ZnGeO2 (P4/nmm)

This crystal was derived from SnGeO2 (C2/m; itself made from SnO by substitution) by replacing Sn by Zn.

Method
VASP relaxed the cell in rev-vdW-DF2, with PBE PAW potentials (O, Zn, Ge_d), a 520 eV cutoff, Gaussian smearing of 0.1 eV. That geometry also served for the hybrid HSE06@PBE (GPAW) and r2SCAN (VASP).

Computing times, on virtual CPUs of a shared server
Method | k-points | One run
rev-vdW-DF2 (VASP) | 10×10×4 | not given
r2SCAN (VASP) | 10×10×4 | not given
HSE06@PBE (GPAW) | 6×6×2 | 5.6 min on 4 CPUs
One run is the wall time to compute the 8-atom cell from scratch, at fixed geometry with those k-points, plus any analysis of its bands, orbitals and charges, which differs between methods.

The cell's proportions changed by 25% as it relaxed. A machine-learned potential finds that this structure, once disturbed, distorts and gains at least 227 meV per atom. The HSE06@PBE k-mesh misses a band edge, which was reached by a step of 0.11 eV along the rev-vdW-DF2 bands.

Structure
The crystal is tetragonal (P4/nmm). Its primitive cell in JSON:
{"lattice_angstrom": [[2.6854, -2.6854, 0.0], [2.6854, 2.6854, 0.0], [-0.0001, 0.0, 7.5503]], "species": ["O", "O", "O", "O", "Ge", "Ge", "Zn", "Zn"], "fractional": [[0.75, 0.25, 0.2863], [0.25, 0.75, 0.7137], [0.75, 0.25, 0.7137], [0.25, 0.75, 0.2863], [0.75, 0.75, 0.8436], [0.25, 0.25, 0.1564], [0.75, 0.75, 0.364], [0.25, 0.25, 0.636]]}

Properties
Property | Method and value
Band gap (eV) | rev-vdW-DF2 gives 1.23, HSE06@PBE gives 2.47, r2SCAN gives 1.71
Formation energy (eV/atom) | rev-vdW-DF2 gives −1.180
Volume per atom (Å³) | rev-vdW-DF2 gives 13.61
Harmonic-mean electron mass (m_e) | rev-vdW-DF2 gives 0.503

In rev-vdW-DF2 the gap is indirect; the valence edge is mainly O p.